Relaxed structures: Zr5Al3N

In Zr5Al3N, one N atom in 4 was replaced by C, P or S. All runs used one cell of 36 atoms, in which the atoms and the lattice relaxed.

Zr5Al3N (P63/mcm), relaxed in r2SCAN (VASP):
{"group": "P6_3/mcm", "cell": {"a": 8.219, "c": 5.654}, "sites": [["Al", "6g", 0, 0.4031, 0.75], ["N", "2b", 0, 0, 0], ["Zr", "4d", "1/3", "2/3", 0], ["Zr", "6g", 0, 0.2231, 0.25]]}

Zr5Al3N (P63/mcm), relaxed in PBEsol (VASP):
{"group": "P6_3/mcm", "cell": {"a": 8.181, "c": 5.56}, "sites": [["Al", "6g", 0, 0.4028, 0.75], ["N", "2b", 0, 0, 0], ["Zr", "4d", "1/3", "2/3", 0], ["Zr", "6g", 0, 0.2226, 0.25]]}

C substituting for N in Zr5Al3N (P63/mcm), 1 in 4, relaxed in r2SCAN (VASP):
{"group": "P-31m", "cell": {"a": 8.244, "c": 11.291}, "sites": [["Al", "6k", 0, 0.4019, 0.8755], ["Al", "6k", 0, 0.4033, 0.3754], ["C", "1a", 0, 0, 0], ["N", "1b", 0, 0, 0.5], ["N", "2e", 0, 0, 0.2527], ["Zr", "2c", "1/3", "2/3", 0], ["Zr", "2d", "1/3", "2/3", 0.5], ["Zr", "4h", "1/3", "2/3", 0.2497], ["Zr", "6k", 0, 0.2226, 0.6248], ["Zr", "6k", 0, 0.2232, 0.1264]]}

C substituting for N in Zr5Al3N (P63/mcm), 1 in 4, relaxed in PBEsol (VASP):
{"group": "P-31m", "cell": {"a": 8.203, "c": 11.108}, "sites": [["Al", "6k", 0, 0.4014, 0.8757], ["Al", "6k", 0, 0.4031, 0.3755], ["C", "1a", 0, 0, 0], ["N", "1b", 0, 0, 0.5], ["N", "2e", 0, 0, 0.2522], ["Zr", "2c", "1/3", "2/3", 0], ["Zr", "2d", "1/3", "2/3", 0.5], ["Zr", "4h", "1/3", "2/3", 0.2497], ["Zr", "6k", 0, 0.2221, 0.625], ["Zr", "6k", 0, 0.2231, 0.1263]]}

P substituting for N in Zr5Al3N (P63/mcm), 1 in 4, relaxed in r2SCAN (VASP):
{"group": "P-31m", "cell": {"a": 8.23, "c": 11.588}, "sites": [["Al", "6k", 0, 0.4007, 0.8751], ["Al", "6k", 0, 0.404, 0.3787], ["N", "1b", 0, 0, 0.5], ["N", "2e", 0, 0, 0.2586], ["P", "1a", 0, 0, 0], ["Zr", "2c", "1/3", "2/3", 0], ["Zr", "2d", "1/3", "2/3", 0.5], ["Zr", "4h", "1/3", "2/3", 0.2509], ["Zr", "6k", 0, 0.2234, 0.6213], ["Zr", "6k", 0, 0.2338, 0.1434]]}

P substituting for N in Zr5Al3N (P63/mcm), 1 in 4, relaxed in PBEsol (VASP):
{"group": "P-31m", "cell": {"a": 8.194, "c": 11.361}, "sites": [["Al", "6k", 0, 0.3991, 0.8767], ["Al", "6k", 0, 0.4035, 0.3796], ["N", "1b", 0, 0, 0.5], ["N", "2e", 0, 0, 0.258], ["P", "1a", 0, 0, 0], ["Zr", "2c", "1/3", "2/3", 0], ["Zr", "2d", "1/3", "2/3", 0.5], ["Zr", "4h", "1/3", "2/3", 0.2507], ["Zr", "6k", 0, 0.2227, 0.6217], ["Zr", "6k", 0, 0.2344, 0.1434]]}

S substituting for N in Zr5Al3N (P63/mcm), 1 in 4, relaxed in r2SCAN (VASP):
{"group": "P-31m", "cell": {"a": 8.214, "c": 11.583}, "sites": [["Al", "6k", 0, 0.4023, 0.8749], ["Al", "6k", 0, 0.4041, 0.3782], ["N", "1b", 0, 0, 0.5], ["N", "2e", 0, 0, 0.2557], ["S", "1a", 0, 0, 0], ["Zr", "2c", "1/3", "2/3", 0], ["Zr", "2d", "1/3", "2/3", 0.5], ["Zr", "4h", "1/3", "2/3", 0.2508], ["Zr", "6k", 0, 0.2236, 0.6218], ["Zr", "6k", 0, 0.2347, 0.1418]]}

S substituting for N in Zr5Al3N (P63/mcm), 1 in 4, relaxed in PBEsol (VASP):
{"group": "P-31m", "cell": {"a": 8.179, "c": 11.371}, "sites": [["Al", "6k", 0, 0.4013, 0.8757], ["Al", "6k", 0, 0.4035, 0.3789], ["N", "1b", 0, 0, 0.5], ["N", "2e", 0, 0, 0.2558], ["S", "1a", 0, 0, 0], ["Zr", "2c", "1/3", "2/3", 0], ["Zr", "2d", "1/3", "2/3", 0.5], ["Zr", "4h", "1/3", "2/3", 0.2508], ["Zr", "6k", 0, 0.223, 0.622], ["Zr", "6k", 0, 0.2345, 0.1418]]}
